Relaxed structures: Sn5C4O

Biaxial strain was applied to Sn5C4O in the (001) plane. Positive strain is tensile. Indices refer to the conventional cell of the ordered crystal (Immm). On the cubic axes of the simpler crystal in which C and O aren't told apart, (001) is of the type {110}. The atoms and the rest of the lattice relaxed, so that the only stress is the imposed one.

Sn5C4O (Immm), relaxed in r2SCAN+SOC:
{"group": "Immm", "cell": {"a": 3.421, "b": 4.706, "c": 17.219}, "sites": [["C", "4j", 0, 0.5, 0.1991], ["C", "4j", 0, 0.5, 0.4072], ["O", "2d", 0, 0.5, 0], ["Sn", "2a", 0, 0, 0], ["Sn", "4i", 0, 0, 0.1999], ["Sn", "4i", 0, 0, 0.3925]]}

Sn5C4O (Immm), -3% biaxial strain in the (001) plane, relaxed in r2SCAN:
{"group": "Immm", "cell": {"a": 3.319, "b": 4.566, "c": 17.603}, "sites": [["C", "4j", 0, 0.5, 0.199], ["C", "4j", 0, 0.5, 0.4088], ["O", "2d", 0, 0.5, 0], ["Sn", "2a", 0, 0, 0], ["Sn", "4i", 0, 0, 0.2002], ["Sn", "4i", 0, 0, 0.392]]}

Sn5C4O (Immm), -3% biaxial strain in the (001) plane, relaxed in PBEsol:
{"group": "Immm", "cell": {"a": 3.306, "b": 4.561, "c": 17.523}, "sites": [["C", "4j", 0, 0.5, 0.1993], ["C", "4j", 0, 0.5, 0.4082], ["O", "2d", 0, 0.5, 0], ["Sn", "2a", 0, 0, 0], ["Sn", "4i", 0, 0, 0.2], ["Sn", "4i", 0, 0, 0.3921]]}

Sn5C4O (Immm), -3% biaxial strain in the (001) plane, relaxed in HSE06:
{"group": "Immm", "cell": {"a": 3.302, "b": 4.539, "c": 17.567}, "sites": [["C", "4j", 0, 0.5, 0.1988], ["C", "4j", 0, 0.5, 0.4092], ["O", "2d", 0, 0.5, 0], ["Sn", "2a", 0, 0, 0], ["Sn", "4i", 0, 0, 0.2001], ["Sn", "4i", 0, 0, 0.3918]]}

Sn5C4O (Immm), -1.5% biaxial strain in the (001) plane, relaxed in r2SCAN:
{"group": "Immm", "cell": {"a": 3.371, "b": 4.636, "c": 17.396}, "sites": [["C", "4j", 0, 0.5, 0.1991], ["C", "4j", 0, 0.5, 0.408], ["O", "2d", 0, 0.5, 0], ["Sn", "2a", 0, 0, 0], ["Sn", "4i", 0, 0, 0.2], ["Sn", "4i", 0, 0, 0.3923]]}

Sn5C4O (Immm), -1.5% biaxial strain in the (001) plane, relaxed in PBEsol:
{"group": "Immm", "cell": {"a": 3.357, "b": 4.632, "c": 17.307}, "sites": [["C", "4j", 0, 0.5, 0.1994], ["C", "4j", 0, 0.5, 0.4075], ["O", "2d", 0, 0.5, 0], ["Sn", "2a", 0, 0, 0], ["Sn", "4i", 0, 0, 0.1999], ["Sn", "4i", 0, 0, 0.3924]]}

Sn5C4O (Immm), -1.5% biaxial strain in the (001) plane, relaxed in HSE06:
{"group": "Immm", "cell": {"a": 3.354, "b": 4.609, "c": 17.351}, "sites": [["C", "4j", 0, 0.5, 0.199], ["C", "4j", 0, 0.5, 0.4084], ["O", "2d", 0, 0.5, 0], ["Sn", "2a", 0, 0, 0], ["Sn", "4i", 0, 0, 0.2], ["Sn", "4i", 0, 0, 0.3921]]}

Sn5C4O (Immm), +1.5% biaxial strain in the (001) plane, relaxed in r2SCAN:
{"group": "Immm", "cell": {"a": 3.473, "b": 4.777, "c": 17.079}, "sites": [["C", "4j", 0, 0.5, 0.1989], ["C", "4j", 0, 0.5, 0.4064], ["O", "2d", 0, 0.5, 0], ["Sn", "2a", 0, 0, 0], ["Sn", "4i", 0, 0, 0.1998], ["Sn", "4i", 0, 0, 0.3928]]}

Sn5C4O (Immm), +1.5% biaxial strain in the (001) plane, relaxed in PBEsol:
{"group": "Immm", "cell": {"a": 3.459, "b": 4.773, "c": 16.982}, "sites": [["C", "4j", 0, 0.5, 0.1991], ["C", "4j", 0, 0.5, 0.4059], ["O", "2d", 0, 0.5, 0], ["Sn", "2a", 0, 0, 0], ["Sn", "4i", 0, 0, 0.1998], ["Sn", "4i", 0, 0, 0.393]]}

Sn5C4O (Immm), +1.5% biaxial strain in the (001) plane, relaxed in HSE06:
{"group": "Immm", "cell": {"a": 3.456, "b": 4.749, "c": 17.015}, "sites": [["C", "4j", 0, 0.5, 0.1989], ["C", "4j", 0, 0.5, 0.4068], ["O", "2d", 0, 0.5, 0], ["Sn", "2a", 0, 0, 0], ["Sn", "4i", 0, 0, 0.1998], ["Sn", "4i", 0, 0, 0.3926]]}

Sn5C4O (Immm), +3% biaxial strain in the (001) plane, relaxed in r2SCAN:
{"group": "Immm", "cell": {"a": 3.525, "b": 4.848, "c": 16.966}, "sites": [["C", "4j", 0, 0.5, 0.1986], ["C", "4j", 0, 0.5, 0.4058], ["O", "2d", 0, 0.5, 0], ["Sn", "2a", 0, 0, 0], ["Sn", "4i", 0, 0, 0.1997], ["Sn", "4i", 0, 0, 0.3931]]}

Sn5C4O (Immm), +3% biaxial strain in the (001) plane, relaxed in PBEsol:
{"group": "Immm", "cell": {"a": 3.51, "b": 4.844, "c": 16.862}, "sites": [["C", "4j", 0, 0.5, 0.1988], ["C", "4j", 0, 0.5, 0.4053], ["O", "2d", 0, 0.5, 0], ["Sn", "2a", 0, 0, 0], ["Sn", "4i", 0, 0, 0.1997], ["Sn", "4i", 0, 0, 0.3934]]}

Sn5C4O (Immm), +3% biaxial strain in the (001) plane, relaxed in r2SCAN+SOC:
{"group": "Immm", "cell": {"a": 3.524, "b": 4.847, "c": 16.964}, "sites": [["C", "4j", 0, 0.5, 0.1985], ["C", "4j", 0, 0.5, 0.4058], ["O", "2d", 0, 0.5, 0], ["Sn", "2a", 0, 0, 0], ["Sn", "4i", 0, 0, 0.1997], ["Sn", "4i", 0, 0, 0.3931]]}

Sn5C4O (Immm), +3% biaxial strain in the (001) plane, relaxed in HSE06:
{"group": "Immm", "cell": {"a": 3.507, "b": 4.819, "c": 16.893}, "sites": [["C", "4j", 0, 0.5, 0.1986], ["C", "4j", 0, 0.5, 0.4062], ["O", "2d", 0, 0.5, 0], ["Sn", "2a", 0, 0, 0], ["Sn", "4i", 0, 0, 0.1997], ["Sn", "4i", 0, 0, 0.3929]]}

Sn5C4O (Immm), +3% biaxial strain in the (001) plane, other dimensions held, relaxed in r2SCAN:
{"group": "Immm", "cell": {"a": 3.525, "b": 4.848, "c": 17.22}, "sites": [["C", "4j", 0, 0.5, 0.1985], ["C", "4j", 0, 0.5, 0.4065], ["O", "2d", 0, 0.5, 0], ["Sn", "2a", 0, 0, 0], ["Sn", "4i", 0, 0, 0.1998], ["Sn", "4i", 0, 0, 0.3927]]}

Sn5C4O (Immm), +3% biaxial strain in the (001) plane, other dimensions held, relaxed in PBEsol:
{"group": "Immm", "cell": {"a": 3.51, "b": 4.844, "c": 17.128}, "sites": [["C", "4j", 0, 0.5, 0.1988], ["C", "4j", 0, 0.5, 0.406], ["O", "2d", 0, 0.5, 0], ["Sn", "2a", 0, 0, 0], ["Sn", "4i", 0, 0, 0.1997], ["Sn", "4i", 0, 0, 0.3929]]}

Sn5C4O (Immm), +3% biaxial strain in the (001) plane, other dimensions held, relaxed in HSE06:
{"group": "Immm", "cell": {"a": 3.507, "b": 4.819, "c": 17.167}, "sites": [["C", "4j", 0, 0.5, 0.1986], ["C", "4j", 0, 0.5, 0.407], ["O", "2d", 0, 0.5, 0], ["Sn", "2a", 0, 0, 0], ["Sn", "4i", 0, 0, 0.1997], ["Sn", "4i", 0, 0, 0.3925]]}
